Relaxed structures: Ba3Sr2Ca

One point defect at a time was put into Ba3Sr2Ca: Ba-on-Sr antisite; Sr interstitial; O interstitial. The perfect cell has 24 atoms. Its lattice was held, and the atoms relaxed.

Ba3Sr2Ca (Cmmm), relaxed in PBEsol:
{"group": "Cmmm", "cell": {"a": 6.627, "b": 19.837, "c": 4.785}, "sites": [["Ba", "2a", 0, 0, 0], ["Ba", "4j", 0, 0.1664, 0.5], ["Ca", "2c", 0, 0.5, 0.5], ["Sr", "4i", 0, 0.3374, 0]]}

A neutral Ba-on-Sr antisite in Ba3Sr2Ca (Cmmm), 24-atom cell, relaxed in r2SCAN:
24
Lattice="3.4121 -10.17 4.9776 3.4121 10.17 4.9776 -6.8242 0 9.9552" pbc="T T T"
Sr 3.416 -3.319 4.981
Ba 0 -0.001 4.978
Sr 3.407 3.315 4.981
Ca -3.409 0.007 7.445
Ba 3.41 -6.803 7.471
Ba 0.004 -3.354 7.46
Ca 3.411 -0.004 7.454
Ba 0.002 3.367 7.462
Ba 3.408 6.816 7.473
Sr 0.005 -6.855 9.952
Ba -3.412 -3.359 9.955
Sr 3.412 -3.306 9.955
Ba 0.014 0.02 9.957
Ba 6.811 0.02 9.954
Sr -3.412 3.312 9.955
Sr 3.412 3.315 9.955
Sr -0.003 6.851 9.952
Ba -3.414 -6.816 12.445
Ba 0.003 -3.363 12.445
Ba 0.001 3.354 12.443
Ba -3.415 6.807 12.443
Ca -3.415 0.007 12.465
Ca 3.413 -0.004 12.456
Ba 0 -0.004 14.933

A neutral Ba-on-Sr antisite in Ba3Sr2Ca (Cmmm), 24-atom cell, relaxed in PBEsol:
24
Lattice="3.3134 -9.9186 4.785 3.3134 9.9186 4.785 -6.6269 0 9.5699" pbc="T T T"
Ba 0 0.005 4.785
Sr 3.309 3.23 4.788
Ba 3.313 -6.615 7.177
Ba 0.006 -3.295 7.165
Ca -3.311 0.008 7.159
Ca 3.312 -0.004 7.167
Ba 0.001 3.303 7.178
Ba 3.308 6.623 7.19
Sr 0.005 -6.688 9.567
Ba -3.313 -3.252 9.57
Sr 3.313 -3.22 9.57
Ba 0.007 0.009 9.572
Ba 6.62 0.009 9.568
Sr -3.313 3.218 9.57
Sr 3.313 3.216 9.57
Sr -0.004 6.693 9.571
Ba -3.314 -6.623 11.962
Ba 0.006 -3.303 11.967
Ca -3.316 0.008 11.981
Ca 3.315 -0.004 11.973
Ba 0.001 3.296 11.963
Ba -3.319 6.616 11.958
Sr -3.309 -3.226 14.354
Ba 0 -0.003 14.355

A neutral Sr interstitial in Ba3Sr2Ca (Cmmm), 24-atom cell, relaxed in r2SCAN:
25
Lattice="3.4121 -10.17 4.9776 3.4121 10.17 4.9776 -6.8242 0 9.9552" pbc="T T T"
Ba 0.081 0 0.4
Ba -1.652 0 4.707
Ca 1.862 0 5.041
Ba 0.176 -3.288 7.22
Ba 0.176 3.288 7.22
Ba 3.621 -6.872 7.516
Ba 3.621 6.872 7.516
Ca -3.703 0 7.831
Ca 3.948 0 7.843
Ba 0.081 0 9.256
Sr -3.242 -3.55 9.792
Sr -3.242 3.55 9.792
Sr -0.036 -6.66 9.854
Sr 3.572 -3.395 9.885
Sr 3.572 3.395 9.885
Sr -0.036 6.66 9.854
Ca 2.988 0 11.775
Sr -2.968 0 11.932
Ba 0.162 -3.193 12.218
Ba 0.162 3.193 12.218
Ba -3.252 -6.937 12.499
Ba -3.252 6.937 12.499
Sr -3.091 -3.425 14.888
Ba 0.129 0 14.881
Sr -3.091 3.425 14.888

A neutral Sr interstitial in Ba3Sr2Ca (Cmmm), 24-atom cell, relaxed in PBEsol:
25
Lattice="3.3134 -9.9186 4.785 3.3134 9.9186 4.785 -6.6269 0 9.5699" pbc="T T T"
Ba 0.074 0 0.457
Ba -1.571 0 4.557
Ca 1.817 0 4.837
Ba 0.149 -3.234 6.917
Ba 0.149 3.234 6.917
Ba 3.506 -6.672 7.235
Ba 3.506 6.672 7.235
Ca -3.647 0 7.535
Ca 3.901 0 7.534
Ba 0.097 0 8.847
Sr -3.153 -3.464 9.428
Sr -3.153 3.464 9.428
Sr -0.042 -6.515 9.456
Sr 3.456 -3.298 9.489
Sr 3.456 3.298 9.489
Sr -0.042 6.515 9.456
Ca 2.87 0 11.347
Sr -2.817 0 11.463
Ba 0.15 -3.135 11.729
Ba 0.15 3.135 11.729
Ba -3.162 -6.751 12.03
Ba -3.162 6.751 12.03
Sr -2.991 -3.33 14.311
Ba 0.136 0 14.304
Sr -2.991 3.33 14.311

A neutral O interstitial in Ba3Sr2Ca (Cmmm), 24-atom cell, relaxed in r2SCAN:
25
Lattice="3.4121 -10.17 4.9776 3.4121 10.17 4.9776 -6.8242 0 9.9552" pbc="T T T"
Ba 0.005 -0.02 4.934
Sr 3.402 -3.272 5.233
Ba -0.067 3.461 7.304
Ba 3.386 -6.957 7.384
Ba -0.264 -3.415 7.369
O 4.178 -2.436 7.362
Ca 3.598 -0.32 7.359
Ca -3.425 -0.003 7.367
Ba 3.328 6.753 7.451
Sr 3.396 -3.251 9.495
Sr -0.046 -6.925 9.775
Ba 0.003 0.039 9.848
Sr -3.563 -3.344 9.861
Ba -6.71 -0.036 9.915
Sr 3.383 3.192 9.868
Sr -3.431 3.264 9.894
Sr -0.151 6.866 9.87
Ba -0.084 -3.43 12.267
Ca 3.482 -0.093 12.289
Ba -0.052 3.399 12.325
Ba -3.653 6.883 12.34
Ba -3.418 -6.826 12.404
Ca -3.399 -0.082 12.404
Ba 0.106 0.039 14.725
Sr -3.412 3.214 14.862

A neutral O interstitial in Ba3Sr2Ca (Cmmm), 24-atom cell, relaxed in PBEsol:
25
Lattice="3.3134 -9.9186 4.785 3.3134 9.9186 4.785 -6.6269 0 9.5699" pbc="T T T"
Ba -0.003 -0.019 4.721
Sr 3.294 -3.188 4.959
Ba -0.052 3.354 7.034
Ba 3.291 -6.724 7.097
Ba -0.229 -3.344 7.088
O 4.05 -2.377 7.075
Ca 3.468 -0.282 7.075
Ca -3.326 -0.023 7.083
Ba 3.232 6.558 7.154
Sr 3.295 -3.171 9.198
Sr -0.044 -6.762 9.421
Sr -3.448 -3.25 9.5
Ba -6.539 -0.033 9.54
Ba -0.002 0.03 9.479
Sr 3.284 3.118 9.483
Sr -3.33 3.174 9.493
Sr -0.13 6.697 9.463
Ba -0.076 -3.363 11.798
Ca 3.368 -0.071 11.829
Ba -3.323 -6.652 11.914
Ca -3.304 -0.06 11.907
Ba -0.037 3.334 11.851
Ba -3.523 6.676 11.859
Ba 0.082 0.026 14.155
Sr -3.314 3.135 14.286
